Relaxed structures: BaRuO3

A uniaxial stress strained BaRuO3 along [11-20]. Positive strain is tensile. The atoms and the rest of the lattice relaxed, so that the only stress is the imposed one.

BaRuO3 (R-3m), relaxed in optB88-vdW (VASP):
{"group": "R-3m", "cell": {"a": 5.759, "c": 21.708}, "sites": [["Ba", "3a", 0, 0, 0], ["Ba", "6c", 0, 0, 0.2185], ["O", "9e", 0, 0.5, 0], ["O", "18h", 0.0187, 0.5094, 0.2253], ["Ru", "3b", 0, 0, 0.5], ["Ru", "6c", 0, 0, 0.383]]}

BaRuO3 (R-3m), relaxed in vdW-DF3-opt1 (Quantum ESPRESSO):
{"group": "R-3m", "cell": {"a": 5.704, "c": 21.545}, "sites": [["Ba", "3a", 0, 0, 0], ["Ba", "6c", 0, 0, 0.2182], ["O", "9e", 0, 0.5, 0], ["O", "18h", 0.0186, 0.5093, 0.2254], ["Ru", "3b", 0, 0, 0.5], ["Ru", "6c", 0, 0, 0.3829]]}

BaRuO3 (R-3m), relaxed in r2SCAN+SOC (our DFT code):
{"group": "R-3m", "cell": {"a": 5.751, "c": 21.561}, "sites": [["Ba", "3a", 0, 0, 0], ["Ba", "6c", 0, 0, 0.2184], ["O", "9e", 0, 0.5, 0], ["O", "18h", 0.0219, 0.5109, 0.2254], ["Ru", "3b", 0, 0, 0.5], ["Ru", "6c", 0, 0, 0.383]]}

BaRuO3 (R-3m), -1.2% uniaxial strain along [11-20], relaxed in r2SCAN (our DFT code):
{"group": "C2/m", "cell": {"a": 10.007, "b": 5.682, "c": 7.936, "beta": 114.86}, "sites": [["Ba", "2a", 0, 0, 0], ["Ba", "4i", 0.2189, 0, 0.6555], ["O", "2b", 0, 0.5, 0], ["O", "4e", 0.25, 0.25, 0], ["O", "4i", 0.214, 0.5, 0.6761], ["O", "8j", 0.0195, 0.2649, 0.324], ["Ru", "2d", 0, 0.5, 0.5], ["Ru", "4i", 0.1167, 0.5, 0.8505]]}

BaRuO3 (R-3m), -1.2% uniaxial strain along [11-20], relaxed in PBEsol (our DFT code):
{"group": "C2/m", "cell": {"a": 9.898, "b": 5.62, "c": 7.908, "beta": 114.63}, "sites": [["Ba", "2a", 0, 0, 0], ["Ba", "4i", 0.2191, 0, 0.6567], ["O", "2b", 0, 0.5, 0], ["O", "4e", 0.25, 0.25, 0], ["O", "4i", 0.2148, 0.5, 0.6763], ["O", "8j", 0.02, 0.2634, 0.3239], ["Ru", "2d", 0, 0.5, 0.5], ["Ru", "4i", 0.1166, 0.5, 0.8506]]}

BaRuO3 (R-3m), -1.2% uniaxial strain along [11-20], relaxed in r2SCAN+SOC (our DFT code):
{"group": "C2/m", "cell": {"a": 10.007, "b": 5.682, "c": 7.938, "beta": 114.86}, "sites": [["Ba", "2a", 0, 0, 0], ["Ba", "4i", 0.2189, 0, 0.6555], ["O", "2b", 0, 0.5, 0], ["O", "4e", 0.25, 0.25, 0], ["O", "4i", 0.214, 0.5, 0.6762], ["O", "8j", 0.0194, 0.2649, 0.3239], ["Ru", "2d", 0, 0.5, 0.5], ["Ru", "4i", 0.1168, 0.5, 0.8505]]}

BaRuO3 (R-3m), -1.2% uniaxial strain along [11-20], relaxed in HSE06 (our DFT code):
{"group": "C2/m", "cell": {"a": 9.991, "b": 5.671, "c": 7.874, "beta": 115.06}, "sites": [["Ba", "2a", 0, 0, 0], ["Ba", "4i", 0.2189, 0, 0.655], ["O", "2b", 0, 0.5, 0], ["O", "4e", 0.25, 0.25, 0], ["O", "4i", 0.2135, 0.5, 0.6769], ["O", "8j", 0.0186, 0.2661, 0.323], ["Ru", "2d", 0, 0.5, 0.5], ["Ru", "4i", 0.1169, 0.5, 0.8505]]}

BaRuO3 (R-3m), -2.4% uniaxial strain along [11-20], relaxed in r2SCAN (our DFT code):
{"group": "C2/m", "cell": {"a": 10.054, "b": 5.613, "c": 7.957, "beta": 114.92}, "sites": [["Ba", "2a", 0, 0, 0], ["Ba", "4i", 0.2195, 0, 0.6558], ["O", "2b", 0, 0.5, 0], ["O", "4e", 0.25, 0.25, 0], ["O", "4i", 0.2134, 0.5, 0.676], ["O", "8j", 0.0198, 0.2634, 0.3242], ["Ru", "2d", 0, 0.5, 0.5], ["Ru", "4i", 0.1165, 0.5, 0.85]]}

BaRuO3 (R-3m), -2.4% uniaxial strain along [11-20], relaxed in PBEsol (our DFT code):
{"group": "C2/m", "cell": {"a": 9.946, "b": 5.552, "c": 7.929, "beta": 114.67}, "sites": [["Ba", "2a", 0, 0, 0], ["Ba", "4i", 0.2196, 0, 0.657], ["O", "2b", 0, 0.5, 0], ["O", "4e", 0.25, 0.25, 0], ["O", "4i", 0.2141, 0.5, 0.6762], ["O", "8j", 0.0204, 0.2619, 0.3241], ["Ru", "2d", 0, 0.5, 0.5], ["Ru", "4i", 0.1162, 0.5, 0.85]]}

BaRuO3 (R-3m), -2.4% uniaxial strain along [11-20], relaxed in r2SCAN+SOC (our DFT code):
{"group": "C2/m", "cell": {"a": 10.054, "b": 5.613, "c": 7.96, "beta": 114.93}, "sites": [["Ba", "2a", 0, 0, 0], ["Ba", "4i", 0.2195, 0, 0.6557], ["O", "2b", 0, 0.5, 0], ["O", "4e", 0.25, 0.25, 0], ["O", "4i", 0.2135, 0.5, 0.6762], ["O", "8j", 0.0197, 0.2635, 0.3241], ["Ru", "2d", 0, 0.5, 0.5], ["Ru", "4i", 0.1165, 0.5, 0.85]]}

BaRuO3 (R-3m), -2.4% uniaxial strain along [11-20], relaxed in HSE06 (our DFT code):
{"group": "C2/m", "cell": {"a": 10.046, "b": 5.602, "c": 7.898, "beta": 115.22}, "sites": [["Ba", "2a", 0, 0, 0], ["Ba", "4i", 0.2197, 0, 0.6551], ["O", "2b", 0, 0.5, 0], ["O", "4e", 0.25, 0.25, 0], ["O", "4i", 0.2131, 0.5, 0.6767], ["O", "8j", 0.0188, 0.2648, 0.3231], ["Ru", "2d", 0, 0.5, 0.5], ["Ru", "4i", 0.1169, 0.5, 0.85]]}

BaRuO3 (R-3m), -3.6% uniaxial strain along [11-20], relaxed in r2SCAN (our DFT code):
{"group": "C2/m", "cell": {"a": 10.102, "b": 5.544, "c": 7.979, "beta": 114.98}, "sites": [["Ba", "2a", 0, 0, 0], ["Ba", "4i", 0.2202, 0, 0.6561], ["O", "2b", 0, 0.5, 0], ["O", "4e", 0.25, 0.25, 0], ["O", "4i", 0.2128, 0.5, 0.676], ["O", "8j", 0.0201, 0.2619, 0.3244], ["Ru", "2d", 0, 0.5, 0.5], ["Ru", "4i", 0.1162, 0.5, 0.8494]]}

BaRuO3 (R-3m), -3.6% uniaxial strain along [11-20], relaxed in PBEsol (our DFT code):
{"group": "C2/m", "cell": {"a": 9.993, "b": 5.484, "c": 7.951, "beta": 114.71}, "sites": [["Ba", "2a", 0, 0, 0], ["Ba", "4i", 0.2201, 0, 0.6574], ["O", "2b", 0, 0.5, 0], ["O", "4e", 0.25, 0.25, 0], ["O", "4i", 0.2135, 0.5, 0.6761], ["O", "8j", 0.0209, 0.2605, 0.3243], ["Ru", "2d", 0, 0.5, 0.5], ["Ru", "4i", 0.1158, 0.5, 0.8495]]}

BaRuO3 (R-3m), -3.6% uniaxial strain along [11-20], relaxed in optB88-vdW (VASP):
{"group": "C2/m", "cell": {"a": 10.115, "b": 5.551, "c": 8.033, "beta": 114.85}, "sites": [["Ba", "2a", 0, 0, 0], ["Ba", "4i", 0.2203, 0, 0.6567], ["O", "2b", 0, 0.5, 0], ["O", "4e", 0.25, 0.25, 0], ["O", "4i", 0.2143, 0.5, 0.676], ["O", "8j", 0.0211, 0.2598, 0.3247], ["Ru", "2d", 0, 0.5, 0.5], ["Ru", "4i", 0.116, 0.5, 0.8495]]}

BaRuO3 (R-3m), -3.6% uniaxial strain along [11-20], relaxed in vdW-DF3-opt1 (Quantum ESPRESSO):
{"group": "C2/m", "cell": {"a": 10.016, "b": 5.499, "c": 7.969, "beta": 114.76}, "sites": [["Ba", "2a", 0, 0, 0], ["Ba", "4i", 0.2199, 0, 0.6561], ["O", "2b", 0, 0.5, 0], ["O", "4e", 0.25, 0.25, 0], ["O", "4i", 0.2142, 0.5, 0.6762], ["O", "8j", 0.0212, 0.2596, 0.3245], ["Ru", "2d", 0, 0.5, 0.5], ["Ru", "4i", 0.1159, 0.5, 0.8496]]}

BaRuO3 (R-3m), -3.6% uniaxial strain along [11-20], relaxed in r2SCAN+SOC (our DFT code):
{"group": "C2/m", "cell": {"a": 10.103, "b": 5.544, "c": 7.983, "beta": 114.99}, "sites": [["Ba", "2a", 0, 0, 0], ["Ba", "4i", 0.2203, 0, 0.6561], ["O", "2b", 0, 0.5, 0], ["O", "4e", 0.25, 0.25, 0], ["O", "4i", 0.2129, 0.5, 0.6761], ["O", "8j", 0.02, 0.262, 0.3243], ["Ru", "2d", 0, 0.5, 0.5], ["Ru", "4i", 0.1163, 0.5, 0.8495]]}

BaRuO3 (R-3m), -3.6% uniaxial strain along [11-20], relaxed in HSE06 (our DFT code):
{"group": "C2/m", "cell": {"a": 10.114, "b": 5.533, "c": 7.931, "beta": 115.53}, "sites": [["Ba", "2a", 0, 0, 0], ["Ba", "4i", 0.221, 0, 0.6552], ["O", "2b", 0, 0.5, 0], ["O", "4e", 0.25, 0.25, 0], ["O", "4i", 0.213, 0.5, 0.6768], ["O", "8j", 0.019, 0.2638, 0.3232], ["Ru", "2d", 0, 0.5, 0.5], ["Ru", "4i", 0.1171, 0.5, 0.8493]]}

BaRuO3 (R-3m), -3.6% uniaxial strain along [11-20], relaxed in LDA (SIESTA):
{"group": "C2/m", "cell": {"a": 9.899, "b": 5.437, "c": 7.898, "beta": 114.66}, "sites": [["Ba", "2a", 0, 0, 0], ["Ba", "4i", 0.2203, 0, 0.6564], ["O", "2b", 0, 0.5, 0], ["O", "4e", 0.25, 0.25, 0], ["O", "4i", 0.2148, 0.5, 0.6761], ["O", "8j", 0.0219, 0.2585, 0.3247], ["Ru", "2d", 0, 0.5, 0.5], ["Ru", "4i", 0.1157, 0.5, 0.8495]]}

BaRuO3 (R-3m), -3.6% uniaxial strain along [11-20], other dimensions held, relaxed in r2SCAN (our DFT code):
{"group": "C2/m", "cell": {"a": 9.961, "b": 5.544, "c": 7.915, "beta": 114.8}, "sites": [["Ba", "2a", 0, 0, 0], ["Ba", "4i", 0.2192, 0, 0.6542], ["O", "2b", 0, 0.5, 0], ["O", "4e", 0.25, 0.25, 0], ["O", "4i", 0.2149, 0.5, 0.6761], ["O", "8j", 0.0208, 0.2608, 0.3244], ["Ru", "2d", 0, 0.5, 0.5], ["Ru", "4i", 0.1163, 0.5, 0.8497]]}

BaRuO3 (R-3m), -3.6% uniaxial strain along [11-20], other dimensions held, relaxed in PBEsol (our DFT code):
{"group": "C2/m", "cell": {"a": 9.853, "b": 5.484, "c": 7.889, "beta": 114.6}, "sites": [["Ba", "2a", 0, 0, 0], ["Ba", "4i", 0.2192, 0, 0.6551], ["O", "2b", 0, 0.5, 0], ["O", "4e", 0.25, 0.25, 0], ["O", "4i", 0.2157, 0.5, 0.6763], ["O", "8j", 0.0217, 0.2593, 0.3245], ["Ru", "2d", 0, 0.5, 0.5], ["Ru", "4i", 0.1159, 0.5, 0.8496]]}

BaRuO3 (R-3m), -3.6% uniaxial strain along [11-20], other dimensions held, relaxed in r2SCAN+SOC (our DFT code):
{"group": "C2/m", "cell": {"a": 9.961, "b": 5.544, "c": 7.917, "beta": 114.8}, "sites": [["Ba", "2a", 0, 0, 0], ["Ba", "4i", 0.2193, 0, 0.6542], ["O", "2b", 0, 0.5, 0], ["O", "4e", 0.25, 0.25, 0], ["O", "4i", 0.2149, 0.5, 0.6761], ["O", "8j", 0.0207, 0.2609, 0.3242], ["Ru", "2d", 0, 0.5, 0.5], ["Ru", "4i", 0.1163, 0.5, 0.8497]]}

BaRuO3 (R-3m), -3.6% uniaxial strain along [11-20], other dimensions held, relaxed in HSE06 (our DFT code):
{"group": "C2/m", "cell": {"a": 9.941, "b": 5.533, "c": 7.853, "beta": 114.96}, "sites": [["Ba", "2a", 0, 0, 0], ["Ba", "4i", 0.2193, 0, 0.6534], ["O", "2b", 0, 0.5, 0], ["O", "4e", 0.25, 0.25, 0], ["O", "4i", 0.2146, 0.5, 0.6763], ["O", "8j", 0.0197, 0.2622, 0.323], ["Ru", "2d", 0, 0.5, 0.5], ["Ru", "4i", 0.1167, 0.5, 0.8496]]}
